Orthorhombic W6Ir5Pt from first principles

This crystal was modelled from Mo6Ir5Pt (Pmm2; itself made from MoIr by substitution) by replacing Mo by W.

r2SCAN: meta-GGA DFT (VASP), gave the structure
PET-OMAD-S: machine-learned potential, relaxed for itself

Computing times, on virtual CPUs of a shared server
Method | k-points | One run
r2SCAN (VASP) | 12×3×7 | not given
r2SCAN (GPAW) | 12×3×7 | 6.4 min on 8 CPUs
SCAN (VASP) | 12×3×7 | not given
PET-OMAD-S | n/a | under 1 s on 1 CPU
One run is the wall time to compute the 12-atom cell from scratch, at fixed geometry with those k-points, plus any analysis of its bands, orbitals and charges, which differs between methods.

The density of states is a broadened average over interpolated bands, and can be 20% or more from the value at the Fermi level itself.

Method | Formation energy (eV/atom) | Volume per atom (Å³) | Bulk modulus (GPa) | Density of states within 0.4 eV of E_F (states/eV per atom)
r2SCAN | −0.295 | 15.00 | n/a | 0.55
PET-OMAD-S | −0.302 | 14.78 | 331 | n/a

It has no band gap in r2SCAN, and the states at the Fermi level are mainly W d and Ir d.

At 0 K, PET-OMAD-S finds no imaginary vibration in a supercell of 48 atoms.

The crystal is orthorhombic (Pmm2). Its primitive cell in fractional coordinates:
a, b, c = 2.763, 13.408, 4.858 Å; α, β, γ = 90°, 90°, 90°
W 0 0.6671 0.1731
W 0 0.8301 0.8289
W 0 0 0.1671
W 0 0.1699 0.8289
W 0 0.3329 0.1731
W 0 0.5 0.8289
Ir 0.5 0.6665 0.6765
Ir 0.5 0.834 0.326
Ir 0.5 0.166 0.326
Ir 0.5 0.3335 0.6765
Ir 0.5 0.5 0.3243
Pt 0.5 0 0.6707